Computed properties of Hg3ZnSe2S2 (Pm)

Hg3ZnSe2S2 was built from Hg3ZnSe2Te2 (Pm; itself made from HgTe by substitution) by replacing Te by S.

How was it computed?
PBEsol: plane-wave DFT (VASP), gave the structure
PET-MAD-S 1.6: machine-learned potential, relaxed for itself

Computing times, on virtual CPUs of a shared server
Method | k-points | One run
PBEsol (VASP) | 4×6×4 | 2.8 min on 1 CPU
HSE03 (VASP) | 2×4×2 | 6.6 min on 2 CPUs
PET-MAD-S 1.6 | n/a | under 1 s on 1 CPU
One run is the wall time to compute the 8-atom cell from scratch, at fixed geometry with those k-points, plus any analysis of its bands, orbitals and charges, which differs between methods.

The formation energy's elemental references include the S8 molecule.

What does the calculation predict?
Property | PBEsol | PET-MAD-S 1.6
Formation energy (eV/atom) | −0.302 | −0.396
Volume per atom (Å³) | 25.51 | 26.07
Bulk modulus (GPa) | 58 | 53

It has no band gap in PBEsol.

What is known of its stability?
At 0 K, PBEsol finds no imaginary vibration at the zone centre.

Where are the atoms?
The crystal is monoclinic, Pm (No. 6), with a = 7.205 Å, b = 4.155 Å, c = 7.239 Å, β = 109.7°. Its sites are Zn 1b (0.987, 1/2, 0.494); Se 1a (0.114, 0, 0.390), 1b (0.119, 1/2, 0.853); S 1b (0.643, 1/2, 0.379), 1a (0.623, 0, 0.874); Hg 1a (0.997, 0, 0.004), 1b (0.508, 1/2, 0.004), 1a (0.508, 0, 0.501). Zn has 1 S at 2.33 and 3 Se at 2.45 to 2.49 Å.